Relaxed structures: IrN2

In IrN2, one N atom in 32 (site 1 of 2) was replaced by P, S or As. All runs used one cell of 48 atoms, in which the atoms and the lattice relaxed.

IrN2 (P21/c), relaxed in r2SCAN+D3(BJ):
{"group": "P2_1/c", "cell": {"a": 4.825, "b": 4.886, "c": 4.865, "beta": 108.08}, "sites": [["Ir", "4e", 0.2328, 0.0004, 0.2203], ["N", "4e", 0.185, 0.0979, 0.7999], ["N", "4e", 0.3249, 0.5871, 0.1585]]}

IrN2 (P21/c), relaxed in PBE0:
{"group": "P2_1/c", "cell": {"a": 4.802, "b": 4.873, "c": 4.843, "beta": 107.94}, "sites": [["Ir", "4e", 0.2321, 0.0003, 0.2197], ["N", "4e", 0.1846, 0.0966, 0.7999], ["N", "4e", 0.3246, 0.5866, 0.158]]}

S substituting for N (site 1 of 2) in IrN2 (P21/c), 1 in 32, relaxed in r2SCAN:
48
Lattice="-3.362 -4.9208 -4.6919 3.3474 -4.9241 4.7058 -6.3784 -0.0161 4.6454" pbc="T T T"
N -2.777 -4.516 -1.586
Ir -5.673 -4.926 -1.054
Ir -0.81 -4.912 -1.035
N -3.678 -5.415 -0.942
N -1.374 -6.956 -0.775
N -1.312 -2.035 -0.711
N -3.604 -7.824 0.695
N -3.522 -2.902 0.801
N -1.245 -9.39 0.932
N -6.066 -4.455 0.909
N -1.226 -4.442 0.924
Ir -8.934 -4.963 0.986
Ir -4.081 -4.933 1.021
Ir -6.447 -7.385 1.273
Ir -1.665 -7.418 1.278
Ir -6.387 -2.478 1.274
Ir -1.558 -2.47 1.322
N -4.457 -6.91 1.368
S 0.434 -6.908 1.427
N -4.417 -1.986 1.417
N 0.434 -1.965 1.42
N -6.973 -5.357 1.567
N -2.123 -5.355 1.591
N -2.106 -0.442 1.591
N -4.29 -9.431 3.063
N -4.283 -4.496 3.06
N 0.584 -4.49 3.108
N -6.845 -7.873 3.226
N -1.965 -7.877 3.28
Ir -4.818 -7.396 3.317
N -6.812 -2.948 3.26
N -1.973 -2.949 3.272
Ir -4.82 -2.458 3.362
Ir 0.024 -2.464 3.369
Ir 0.055 -7.412 3.493
Ir -2.315 -4.932 3.638
N -5.176 -5.394 3.7
Ir 2.553 -4.918 3.673
N -5.175 -0.489 3.714
N -0.313 -5.407 3.778
N -2.856 -6.978 3.932
N -2.859 -2.042 3.926
N -4.931 -7.937 5.302
N -5.038 -2.856 5.399
N -2.716 -4.438 5.603
Ir -5.569 -4.868 5.676
Ir -0.731 -4.931 5.718
N -3.597 -5.336 6.262

S substituting for N (site 1 of 2) in IrN2 (P21/c), 1 in 32, relaxed in PBEsol:
48
Lattice="-3.341 -4.896 -4.6622 3.3253 -4.9 4.6777 -6.3643 -0.0176 4.636" pbc="T T T"
N -2.766 -4.494 -1.572
Ir -5.654 -4.904 -1.039
Ir -0.808 -4.889 -1.031
N -3.665 -5.392 -0.929
N -1.366 -6.92 -0.764
N -1.309 -2.023 -0.708
N -3.59 -7.787 0.702
N -3.514 -2.89 0.804
N -1.243 -9.343 0.933
N -6.046 -4.431 0.917
N -1.224 -4.418 0.922
Ir -8.902 -4.938 1.003
Ir -4.067 -4.908 1.027
Ir -1.661 -7.382 1.283
Ir -6.428 -7.347 1.278
Ir -6.37 -2.464 1.28
Ir -1.559 -2.457 1.316
N -4.444 -6.872 1.373
S 0.436 -6.868 1.418
N -4.405 -1.972 1.42
N 0.428 -1.952 1.414
N -6.951 -5.333 1.573
N -2.117 -5.33 1.589
N -2.102 -0.444 1.589
N -4.282 -9.384 3.06
N -4.274 -4.472 3.054
N 0.576 -4.467 3.093
N -6.826 -7.838 3.227
N -1.969 -7.843 3.271
Ir -4.808 -7.361 3.314
N -6.796 -2.939 3.256
N -1.972 -2.939 3.261
Ir 0.019 -2.454 3.356
Ir -4.807 -2.448 3.359
Ir 0.042 -7.379 3.476
Ir -2.316 -4.909 3.623
Ir 2.533 -4.895 3.649
N -5.165 -5.371 3.693
N -5.164 -0.49 3.708
N -0.321 -5.384 3.76
N -2.856 -6.941 3.92
N -2.855 -2.031 3.913
N -4.917 -7.911 5.282
N -5.031 -2.841 5.385
N -2.716 -4.413 5.581
Ir -0.736 -4.906 5.696
Ir -5.556 -4.838 5.662
N -3.596 -5.311 6.24

S substituting for N (site 1 of 2) in IrN2 (P21/c), 1 in 32, relaxed in r2SCAN+D3(BJ):
48
Lattice="-3.3506 -4.9082 -4.676 3.3354 -4.9115 4.6903 -6.3651 -0.0167 4.6363" pbc="T T T"
N -2.77 -4.504 -1.58
Ir -5.659 -4.914 -1.047
Ir -0.808 -4.9 -1.032
N -3.669 -5.402 -0.936
N -1.37 -6.937 -0.77
N -1.308 -2.029 -0.708
N -3.596 -7.806 0.696
N -3.514 -2.896 0.801
N -1.243 -9.366 0.931
N -6.051 -4.443 0.911
N -1.224 -4.43 0.923
Ir -8.912 -4.95 0.99
Ir -4.071 -4.92 1.021
Ir -6.432 -7.366 1.274
Ir -1.662 -7.399 1.276
Ir -6.372 -2.471 1.274
Ir -1.556 -2.463 1.319
N -4.447 -6.892 1.368
S 0.433 -6.89 1.422
N -4.407 -1.981 1.416
N 0.432 -1.96 1.416
N -6.956 -5.345 1.567
N -2.118 -5.343 1.588
N -2.102 -0.443 1.588
N -4.282 -9.407 3.058
N -4.274 -4.484 3.054
N 0.581 -4.478 3.098
N -6.829 -7.854 3.222
N -1.963 -7.858 3.272
Ir -4.808 -7.378 3.311
N -6.797 -2.942 3.254
N -1.97 -2.942 3.264
Ir -4.809 -2.453 3.356
Ir 0.022 -2.458 3.36
Ir 0.052 -7.394 3.483
Ir -2.312 -4.92 3.629
N -5.165 -5.381 3.693
Ir 2.543 -4.906 3.661
N -5.164 -0.488 3.707
N -0.315 -5.394 3.767
N -2.852 -6.959 3.923
N -2.854 -2.036 3.917
N -4.923 -7.919 5.29
N -5.028 -2.85 5.387
N -2.713 -4.426 5.588
Ir -5.558 -4.855 5.664
Ir -0.732 -4.918 5.703
N -3.592 -5.323 6.247
